Relaxed structures: Cd2ZrO4

In Cd2ZrO4, one O atom in 16 was replaced by N or Cl. All runs used one cell of 28 atoms, in which the atoms and the lattice relaxed.

Cd2ZrO4 (I41/amd), relaxed in PBE (Quantum ESPRESSO):
{"group": "I4_1/amd", "origin": 2, "cell": {"a": 6.609, "c": 9.345}, "sites": [["Cd", "8d", 0, 0, 0.5], ["O", "16h", 0, 0.0035, 0.7518], ["Zr", "4a", 0, 0.25, 0.875]]}

N substituting for O in Cd2ZrO4 (I41/amd), 1 in 16, spin-polarized, relaxed in PBE (Quantum ESPRESSO):
28
Lattice="-4.6674 0 4.6674 -4.676 0.0134 -4.676 0.0133 -9.3793 0.0133" pbc="T T T"
Zr -4.673 -0.012 -4.673
O -5.809 -8.231 -3.516
Cd -5.808 -5.84 -3.495
N -3.524 -5.821 -3.524
Cd -3.513 -3.519 -3.513
O -3.524 -1.189 -3.524
Zr -2.326 -7.057 -2.326
Cd -5.83 -8.198 -1.163
O -3.484 -8.198 -1.168
O -1.208 -5.862 -1.208
Cd -1.166 -3.513 -1.166
O -5.85 -1.164 -1.183
Cd -3.508 -1.172 -1.168
O -1.158 -1.152 -1.158
O -8.183 -8.231 -1.142
Cd -8.163 -5.84 -1.14
O -5.79 -5.84 -1.122
O -3.522 -3.532 -1.14
Zr -4.636 -4.696 0.031
O -5.807 -3.532 1.145
O -5.835 -8.198 1.184
Cd -3.487 -8.202 1.181
O -3.461 -5.841 1.206
O -1.209 -3.464 1.171
Cd -5.836 -1.172 1.16
O -3.494 -1.165 1.173
Zr -2.337 -2.314 2.33
O -3.497 -3.464 3.459

Cl substituting for O in Cd2ZrO4 (I41/amd), 1 in 16, relaxed in PBE (Quantum ESPRESSO):
28
Lattice="-4.7686 0 4.7686 -4.8219 -0.0399 -4.8219 -0.0369 -9.4019 -0.0369" pbc="T T T"
Zr -4.579 -8.961 -4.579
Cd -3.792 -3.329 -3.792
O -3.587 -1.045 -3.587
O -6.046 -8.084 -3.505
Cl -3.462 -6.235 -3.462
Zr -1.923 -7.862 -1.923
Cd -1.404 -3.791 -1.404
O -6.119 -1.283 -1.351
O -8.273 -8.084 -1.278
O -6.086 -5.811 -1.318
O -3.734 -3.616 -1.329
O -3.686 -8.43 -1.159
Cd -5.977 -8.175 -1.209
Cd -3.733 -1.334 -1.223
O -1.136 -6.191 -1.136
O -1.037 -0.134 -1.037
Zr -4.911 -4.755 -0.142
O -3.755 -5.892 1.013
O -6.098 -3.616 1.034
Cd -5.991 -1.334 1.036
O -5.927 -8.43 1.083
Cd -1.422 -5.761 1.149
O -1.291 -3.481 1.084
O -3.619 -1.263 1.15
Cd -3.562 -8.346 1.206
Zr -2.448 -2.361 2.32
Cd -3.619 -5.761 3.347
O -3.685 -3.481 3.477
